Monoclinic HgZn2S3 from first principles

The starting structure is that of ZnS (P6_3mc), with 1/3 of the Zn replaced by Hg in one ordered arrangement.

How was it computed?
We optimised the atoms and lattice with plane-wave HSE06 in our DFT code, keeping the symmetry. For comparison we relaxed it with r2SCAN (our DFT code).

Computing times, on virtual CPUs of a shared AMD EPYC server
Method | k-points | One run
HSE06 (our DFT code) | 6×4×3 | 89 s on 4 CPUs
r2SCAN (our DFT code) | 6×4×3 | 98 s on 1 CPU
r2SCAN+D3(BJ) (our DFT code) | 6×4×3 | 47 s on 1 CPU
HISS (our DFT code) | 4×2×1 | 65 s on 1 CPU
One run is the wall time to compute the 12-atom cell from scratch, at fixed geometry with those k-points, plus any analysis of its bands, orbitals and charges, which differs between methods.

To within 0.02 Å, the relaxed crystal has the higher symmetry Cmc21. In a test of crystals so near a higher symmetry, about one in twenty had stopped over 1 meV per atom short of its minimum. Spin-orbit coupling is left out of the properties listed below, though the crystal holds Hg. The formation energy's elemental references include the S8 molecule.

What does the calculation predict?
Band gap (eV): HSE06 gives 1.83, r2SCAN gives 1.24
Formation energy (eV/atom): HSE06 gives −0.712, r2SCAN gives −0.719
Volume per atom (Å³): HSE06 gives 21.80, r2SCAN gives 21.50

In HSE06 the gap is direct. Local-orbital LDA in the program CP2K disagrees on the band gap, giving 0.58 eV. vdW-DF3-opt1 typically makes a semiconductor's gap 1.2 eV too narrow. VdW-DF3-opt1 in the program Quantum ESPRESSO disagrees on the band gap, giving 0.63 eV.

What is known of its stability?
At 0 K, PBEsol in our DFT code finds no imaginary vibration at the zone centre.

Where are the atoms?
The crystal is monoclinic (P21). Its primitive cell in POSCAR format:
HgZn2S3
1.0
3.9285 0.0001 0
0 0 6.4332
1.964 -10.3489 0
S Zn Hg
6 4 2
Direct
0.7871 0.892 0.4259
0.2129 0.392 0.5741
0.4449 0.8689 0.1101
0.8987 0.368 0.2026
0.1013 0.868 0.7974
0.5551 0.3689 0.8899
0.4486 0.499 0.1029
0.8948 0.9997 0.2104
0.1052 0.4997 0.7896
0.5514 0.999 0.8971
0.7832 0.4974 0.4336
0.2168 0.9974 0.5664